Relaxed structures: BiYO2Te

Films of BiYO2Te with (100) faces were cut to different thicknesses. Each has the bulk's composition, and bare surfaces. The in-plane lattice was held at the bulk's, and all atoms relaxed.

The (100) surface of BiYO2Te (I4mm), 3.9 Å film, relaxed in LDA:
10
Lattice="12.3332 0 0 0 3.888 0 0 0 14.9439" pbc="T T F"
O 9.488 0 5.583
Bi 10.64 1.944 6.131
Te 5.774 1.944 6.833
Y 8.19 0 7.182
O 2.908 0 7.372
O 9.074 1.944 7.572
Y 2.023 1.944 7.762
Te 11.941 0 8.111
Bi 4.473 0 8.813
O 3.322 1.944 9.361

The (100) surface of BiYO2Te (I4mm), 5.8 Å film, relaxed in LDA:
15
Lattice="12.3332 0 0 0 3.888 0 0 0 16.8879" pbc="T T F"
O 2.457 0 5.906
Te 6.226 1.944 6.539
O 9.319 0 6.557
Y 2.158 1.944 6.578
Bi 10.376 1.944 6.578
Te 0.002 0 8.444
Bi 4.709 0 8.444
Y 8.107 0 8.444
O 3.122 1.944 8.444
O 9.32 1.944 8.444
O 9.319 0 10.331
Y 2.158 1.944 10.31
Te 6.226 1.944 10.349
Bi 10.376 1.944 10.31
O 2.457 0 10.982

The (100) surface of BiYO2Te (I4mm), 7.8 Å film, relaxed in LDA:
20
Lattice="12.3332 0 0 0 3.888 0 0 0 18.8318" pbc="T T F"
O 9.151 0 5.336
Bi 10.304 1.944 5.444
Te 12.231 0 7.002
Y 8.23 0 7.317
O 9.276 1.944 7.274
Te 5.818 1.944 7.419
Y 2.312 1.944 7.504
O 3.148 0 7.557
Bi 4.422 0 9.341
O 9.107 0 9.308
O 2.94 1.944 9.523
Bi 10.588 1.944 9.49
Y 8.479 0 11.328
O 9.315 1.944 11.275
Te 11.985 0 11.412
Y 2.064 1.944 11.515
O 3.109 0 11.558
Te 6.065 1.944 11.83
Bi 4.138 0 13.388
O 2.984 1.944 13.496
